Relaxed structures: Ba2TiMoO6

Biaxial strain was applied to Ba2TiMoO6 in the (001) plane. Positive strain is tensile. The atoms and the rest of the lattice relaxed, so that the only stress is the imposed one.

Ba2TiMoO6 (P4/mmm), unstable to distortion according to a learned potential, relaxed in PBE (VASP):
{"group": "P4/mmm", "cell": {"a": 4.026, "c": 8.139}, "sites": [["Ba", "2h", 0.5, 0.5, 0.243], ["Mo", "1b", 0, 0, 0.5], ["O", "2e", 0, 0.5, 0.5], ["O", "2f", 0, 0.5, 0], ["O", "2g", 0, 0, 0.2481], ["Ti", "1a", 0, 0, 0]]}

Ba2TiMoO6 (P4/mmm), -0.5% biaxial strain in the (001) plane, relaxed in PBE (VASP):
{"group": "P4/mmm", "cell": {"a": 4.006, "c": 8.171}, "sites": [["Ba", "2h", 0.5, 0.5, 0.2429], ["Mo", "1b", 0, 0, 0.5], ["O", "2e", 0, 0.5, 0.5], ["O", "2f", 0, 0.5, 0], ["O", "2g", 0, 0, 0.2479], ["Ti", "1a", 0, 0, 0]]}

Ba2TiMoO6 (P4/mmm), -1% biaxial strain in the (001) plane, relaxed in PBE (VASP):
{"group": "P4/mmm", "cell": {"a": 3.985, "c": 8.205}, "sites": [["Ba", "2h", 0.5, 0.5, 0.2427], ["Mo", "1b", 0, 0, 0.5], ["O", "2e", 0, 0.5, 0.5], ["O", "2f", 0, 0.5, 0], ["O", "2g", 0, 0, 0.2476], ["Ti", "1a", 0, 0, 0]]}

Ba2TiMoO6 (P4/mmm), -1.5% biaxial strain in the (001) plane, relaxed in PBE (VASP):
{"group": "P4/mmm", "cell": {"a": 3.965, "c": 8.239}, "sites": [["Ba", "2h", 0.5, 0.5, 0.2425], ["Mo", "1b", 0, 0, 0.5], ["O", "2e", 0, 0.5, 0.5], ["O", "2f", 0, 0.5, 0], ["O", "2g", 0, 0, 0.2474], ["Ti", "1a", 0, 0, 0]]}

Ba2TiMoO6 (P4/mmm), -1.5% biaxial strain in the (001) plane, other dimensions held, relaxed in PBE (VASP):
{"group": "P4/mmm", "cell": {"a": 3.965, "c": 8.139}, "sites": [["Ba", "2h", 0.5, 0.5, 0.2429], ["Mo", "1b", 0, 0, 0.5], ["O", "2e", 0, 0.5, 0.5], ["O", "2f", 0, 0.5, 0], ["O", "2g", 0, 0, 0.2475], ["Ti", "1a", 0, 0, 0]]}
